Relaxed structures: Ir3WO8

In Ir3WO8, every Ir atom was replaced by Si, Ti, Ru or Hf. Each began in the structure of Ir3WO8, and the atoms and the lattice relaxed within its symmetry.

Ir3WO8 (Immm), spin-polarized, relaxed in r2SCAN+D3(BJ)-ATM:
{"group": "Immm", "cell": {"a": 6.292, "b": 6.384, "c": 6.463}, "sites": [["Ir", "2b", 0, 0.5, 0.5], ["Ir", "4f", 0.2485, 0, 0.5], ["O", "4g", 0, 0.3044, 0], ["O", "4h", 0, 0.1934, 0.5], ["O", "8m", 0.2411, 0, 0.1909], ["W", "2a", 0, 0, 0]]}

Ir3WO8 (Immm), spin-polarized, relaxed in HSE12:
{"group": "Immm", "cell": {"a": 6.17, "b": 6.412, "c": 6.52}, "sites": [["Ir", "2b", 0, 0.5, 0.5], ["Ir", "4f", 0.2485, 0, 0.5], ["O", "4g", 0, 0.2981, 0], ["O", "4h", 0, 0.1977, 0.5], ["O", "8m", 0.236, 0, 0.1912], ["W", "2a", 0, 0, 0]]}

WSi3O8 (Immm), relaxed in r2SCAN+D3(BJ)-ATM:
{"group": "Immm", "cell": {"a": 5.697, "b": 5.936, "c": 6.144}, "sites": [["O", "4i", 0, 0, 0.3121], ["O", "4j", 0, 0.5, 0.1879], ["O", "8n", 0.2223, 0.2966, 0.5], ["Si", "2b", 0, 0.5, 0.5], ["Si", "4f", 0.2487, 0.5, 0], ["W", "2a", 0, 0, 0]]}

WSi3O8 (Immm), relaxed in HSE06:
{"group": "Immm", "cell": {"a": 5.686, "b": 5.934, "c": 6.144}, "sites": [["O", "4i", 0, 0, 0.3122], ["O", "4j", 0, 0.5, 0.1875], ["O", "8n", 0.2225, 0.2969, 0.5], ["Si", "2b", 0, 0.5, 0.5], ["Si", "4f", 0.2487, 0.5, 0], ["W", "2a", 0, 0, 0]]}

WSi3O8 (Immm), relaxed in HSE12:
{"group": "Immm", "cell": {"a": 5.674, "b": 5.918, "c": 6.13}, "sites": [["O", "4i", 0, 0, 0.3123], ["O", "4j", 0, 0.5, 0.1875], ["O", "8n", 0.2222, 0.2967, 0.5], ["Si", "2b", 0, 0.5, 0.5], ["Si", "4f", 0.2489, 0.5, 0], ["W", "2a", 0, 0, 0]]}

Ti3WO8 (Immm), spin-polarized, relaxed in r2SCAN+D3(BJ)-ATM:
{"group": "Immm", "cell": {"a": 5.919, "b": 6.516, "c": 6.612}, "sites": [["O", "4g", 0, 0.3008, 0], ["O", "4h", 0, 0.1965, 0.5], ["O", "8m", 0.2486, 0, 0.1982], ["Ti", "2b", 0, 0.5, 0.5], ["Ti", "4f", 0.2457, 0, 0.5], ["W", "2a", 0, 0, 0]]}

Ti3WO8 (Immm), spin-polarized, relaxed in HSE12:
{"group": "Immm", "cell": {"a": 5.955, "b": 6.497, "c": 6.529}, "sites": [["O", "4g", 0, 0.305, 0], ["O", "4h", 0, 0.1919, 0.5], ["O", "8m", 0.2415, 0.5, 0.3026], ["Ti", "2b", 0, 0.5, 0.5], ["Ti", "4f", 0.2477, 0, 0.5], ["W", "2a", 0, 0, 0]]}

Ru3WO8 (Immm), relaxed in r2SCAN+D3(BJ)-ATM:
{"group": "Immm", "cell": {"a": 5.817, "b": 6.573, "c": 6.707}, "sites": [["O", "4g", 0, 0.299, 0], ["O", "4h", 0, 0.2143, 0.5], ["O", "8m", 0.2332, 0, 0.201], ["Ru", "2b", 0, 0.5, 0.5], ["Ru", "4f", 0.235, 0, 0.5], ["W", "2a", 0, 0, 0]]}

Ru3WO8 (Immm), relaxed in HSE06:
{"group": "Immm", "cell": {"a": 5.75, "b": 6.572, "c": 6.749}, "sites": [["O", "4g", 0, 0.3007, 0], ["O", "4h", 0, 0.2195, 0.5], ["O", "8m", 0.2311, 0, 0.1987], ["Ru", "2b", 0, 0.5, 0.5], ["Ru", "4f", 0.2252, 0, 0.5], ["W", "2a", 0, 0, 0]]}

Ru3WO8 (Immm), relaxed in HSE12:
{"group": "Immm", "cell": {"a": 5.753, "b": 6.554, "c": 6.736}, "sites": [["O", "4g", 0, 0.3004, 0], ["O", "4h", 0, 0.22, 0.5], ["O", "8m", 0.2312, 0, 0.1976], ["Ru", "2b", 0, 0.5, 0.5], ["Ru", "4f", 0.2249, 0, 0.5], ["W", "2a", 0, 0, 0]]}

Hf3WO8 (Immm), relaxed in PBEsol:
{"group": "Immm", "cell": {"a": 6.303, "b": 6.776, "c": 6.838}, "sites": [["Hf", "2b", 0, 0.5, 0.5], ["Hf", "4f", 0.2493, 0, 0.5], ["O", "4g", 0, 0.2966, 0], ["O", "4h", 0, 0.1967, 0.5], ["O", "8m", 0.2393, 0, 0.1954], ["W", "2a", 0, 0, 0]]}

Hf3WO8 (Immm), relaxed in r2SCAN+D3(BJ)-ATM:
{"group": "Immm", "cell": {"a": 6.341, "b": 6.764, "c": 6.834}, "sites": [["Hf", "2b", 0, 0.5, 0.5], ["Hf", "4f", 0.2484, 0, 0.5], ["O", "4g", 0, 0.296, 0], ["O", "4h", 0, 0.1959, 0.5], ["O", "8m", 0.2431, 0, 0.1959], ["W", "2a", 0, 0, 0]]}

Hf3WO8 (Immm), relaxed in HSE06:
{"group": "Immm", "cell": {"a": 6.423, "b": 6.73, "c": 6.831}, "sites": [["Hf", "2b", 0, 0.5, 0.5], ["Hf", "4f", 0.2448, 0, 0.5], ["O", "4g", 0, 0.2888, 0], ["O", "4h", 0, 0.1927, 0.5], ["O", "8m", 0.2465, 0.5, 0.3018], ["W", "2a", 0, 0, 0]]}

Hf3WO8 (Immm), relaxed in HSE12:
{"group": "Immm", "cell": {"a": 6.43, "b": 6.714, "c": 6.811}, "sites": [["Hf", "2b", 0, 0.5, 0.5], ["Hf", "4f", 0.2448, 0, 0.5], ["O", "4g", 0, 0.2891, 0], ["O", "4h", 0, 0.1926, 0.5], ["O", "8m", 0.2463, 0.5, 0.3023], ["W", "2a", 0, 0, 0]]}

Hf3WO8 (Immm), held on the lattice of Ir3WO8, relaxed in r2SCAN:
{"group": "Immm", "cell": {"a": 6.296, "b": 6.393, "c": 6.474}, "sites": [["Hf", "2b", 0, 0.5, 0.5], ["Hf", "4f", 0.2493, 0, 0.5], ["O", "4g", 0, 0.2996, 0], ["O", "4h", 0, 0.1943, 0.5], ["O", "8m", 0.2433, 0, 0.1935], ["W", "2a", 0, 0, 0]]}

Hf3WO8 (Immm), held on the lattice of Ir3WO8, relaxed in PBEsol:
{"group": "Immm", "cell": {"a": 6.275, "b": 6.377, "c": 6.446}, "sites": [["Hf", "2b", 0, 0.5, 0.5], ["Hf", "4f", 0.2498, 0.5, 0], ["O", "4g", 0, 0.3002, 0], ["O", "4h", 0, 0.1945, 0.5], ["O", "8m", 0.2406, 0, 0.1929], ["W", "2a", 0, 0, 0]]}

Hf3WO8 (Immm), held on the lattice of Ir3WO8, relaxed in r2SCAN+D3(BJ)-ATM:
{"group": "Immm", "cell": {"a": 6.291, "b": 6.384, "c": 6.463}, "sites": [["Hf", "2b", 0, 0.5, 0.5], ["Hf", "4f", 0.2493, 0, 0.5], ["O", "4g", 0, 0.2997, 0], ["O", "4h", 0, 0.1943, 0.5], ["O", "8m", 0.2433, 0, 0.1934], ["W", "2a", 0, 0, 0]]}

Hf3WO8 (Immm), held on the lattice of Ir3WO8, relaxed in HSE06:
{"group": "Immm", "cell": {"a": 6.177, "b": 6.427, "c": 6.528}, "sites": [["Hf", "2b", 0, 0.5, 0.5], ["Hf", "4f", 0.2468, 0, 0.5], ["O", "4g", 0, 0.2921, 0], ["O", "4h", 0, 0.1948, 0.5], ["O", "8m", 0.2488, 0.5, 0.3012], ["W", "2a", 0, 0, 0]]}

Hf3WO8 (Immm), held on the lattice of Ir3WO8, relaxed in HSE12:
{"group": "Immm", "cell": {"a": 6.171, "b": 6.412, "c": 6.519}, "sites": [["Hf", "2b", 0, 0.5, 0.5], ["Hf", "4f", 0.2469, 0, 0.5], ["O", "4g", 0, 0.2922, 0], ["O", "4h", 0, 0.1946, 0.5], ["O", "8m", 0.2485, 0.5, 0.3013], ["W", "2a", 0, 0, 0]]}
